Relaxed structures: InSc2N3

Biaxial strain was applied to InSc2N3 in the (0001) plane. Positive strain is tensile. Indices refer to the conventional cell of the ordered crystal (P-3m1). On the cubic axes of the simpler crystal in which Sc and In aren't told apart, (0001) is of the type {111}. The atoms and the rest of the lattice relaxed, so that the only stress is the imposed one.

InSc2N3 (P-3m1), -0.8% biaxial strain in the (0001) plane, relaxed in PBE (GPAW):
{"group": "P-3m1", "cell": {"a": 3.221, "c": 7.879}, "sites": [["In", "1a", 0, 0, 0], ["N", "1b", 0, 0, 0.5], ["N", "2d", "1/3", "2/3", 0.1765], ["Sc", "2d", "1/3", "2/3", 0.6652]]}

InSc2N3 (P-3m1), +0.8% biaxial strain in the (0001) plane, relaxed in PBE (GPAW):
{"group": "P-3m1", "cell": {"a": 3.273, "c": 7.817}, "sites": [["In", "1a", 0, 0, 0], ["N", "1b", 0, 0, 0.5], ["N", "2d", "1/3", "2/3", 0.1765], ["Sc", "2d", "1/3", "2/3", 0.6654]]}

InSc2N3 (P-3m1), +1.6% biaxial strain in the (0001) plane, relaxed in PBE (GPAW):
{"group": "P-3m1", "cell": {"a": 3.299, "c": 7.787}, "sites": [["In", "1a", 0, 0, 0], ["N", "1b", 0, 0, 0.5], ["N", "2d", "1/3", "2/3", 0.1766], ["Sc", "2d", "1/3", "2/3", 0.6655]]}

InSc2N3 (P-3m1), +1.6% biaxial strain in the (0001) plane, other dimensions held, relaxed in PBE (GPAW):
{"group": "P-3m1", "cell": {"a": 3.299, "c": 7.848}, "sites": [["In", "1a", 0, 0, 0], ["N", "1b", 0, 0, 0.5], ["N", "2d", "1/3", "2/3", 0.1766], ["Sc", "2d", "1/3", "2/3", 0.6655]]}
